Magnetic moments of CsScFeF6 (Imma)

The starting structure is that of CsScCuF6 (Imma), with Cu replaced by Fe.

VASP relaxed the atoms and the lattice in PBE+U, with PBE PAW potentials (F, Sc_sv, Fe_pv, Cs_sv), a 520 eV cutoff, Gaussian smearing of 0.05 eV, U = 5.3 eV on Fe d and 4×4×4 k-points along the computed cell's own vectors. r2SCAN was run once at that geometry, with no U, from the same starting spins. The spins are collinear and spin–orbit coupling is left out, so no moment has an orbital part. An atom's moment is the part within a sphere round it, so the atoms' moments needn't add up to the cell's. In a test, such moments on V to Ni lay typically 0.2 to 0.4 μB from measured ordered moments. In a test, a search of spin orders like the one below ended with antiparallel spins for three in four known antiferromagnets, and with parallel ones for seven in eight ferromagnets.

Computing times, on virtual CPUs of a shared server
Method | k-points | Work | Runs | Total CPU time
PBE+U (VASP) | 4×4×4 | 1 cell of 18 atoms, relaxed | 5 | 4.3 h
r2SCAN (VASP) | 4×4×4 | 1 cell of 18 atoms, fixed geometry | 1 | 2.1 h
A total includes any relaxation, mostly from another method's geometry, and further runs for band edges, spin states, other properties or references, whose cells and meshes can differ.

The PBE+U formation energy is against the pure elements, each relaxed by the same method but with no U on Fe. It includes the fitted corrections of Wang et al. (2021) that the Materials Project uses: −0.462 eV for each F and −2.256 eV for each Fe. In a test on known compounds, such values lay typically 0.05 eV per atom from measured enthalpies, and over 0.18 in one case of ten. It doesn't show whether the crystal is stable against other compounds.

Net spin moment of the 18-atom cell: PBE+U gives 0.00 μB, r2SCAN gives 0.00 μB
Formation energy: PBE+U gives −3.499 eV/atom
Volume: PBE+U gives 17.91 Å³ per atom

In PBE+U the state given has antiparallel spins that cancel, and a gap at the computed k-points. Its spins started with sizes of 5 μB on Fe. The crystal was first relaxed from a start with parallel spins, and one other pattern of signs was then tried at that geometry. That lay 8 meV per atom of Fe below the first state, so it was relaxed in its turn and is the one given. The first had parallel spins, with a net moment of 8.00 μB for this cell. So small a difference leaves the true order open. The relaxation kept the symmetry of the atoms and their starting spins. Any distortions of under 0.02 Å were then averaged out.

The crystal is orthorhombic (Imma). Its 18-atom cell in extended XYZ format, in Å:
18
Lattice="-3.7561 3.9061 5.4943 3.7561 -3.9061 5.4943 3.7561 3.9061 -5.4943" pbc="T T T"
F 0 5.859 0.669
F 3.756 1.953 1.991
F 2.299 3.508 4.155
F 1.457 4.304 -1.34
F -2.299 3.508 4.155
F 2.299 0.398 4.155
F 3.756 -1.953 4.825
F 0 1.953 3.504
F 1.457 0.398 1.34
F 2.299 -0.398 6.834
F 6.055 0.398 1.34
F 1.457 3.508 1.34
Sc 0 3.906 0
Sc 0 0 0
Fe -1.878 1.953 2.747
Fe 1.878 1.953 2.747
Cs 0 1.953 6.696
Cs 3.756 1.953 -1.202

Spin moments in μB, in the same order of atoms:
PBE+U: 0.00 0.00 −0.01 0.01 0.01 −0.01 0.00 0.00 −0.01 0.01 0.01 −0.01 0.00 0.00 3.78 −3.78 0.00 0.00
r2SCAN: 0.00 0.00 −0.02 0.02 0.02 −0.02 0.00 0.00 −0.02 0.02 0.02 −0.02 0.00 0.00 3.70 −3.70 0.00 0.00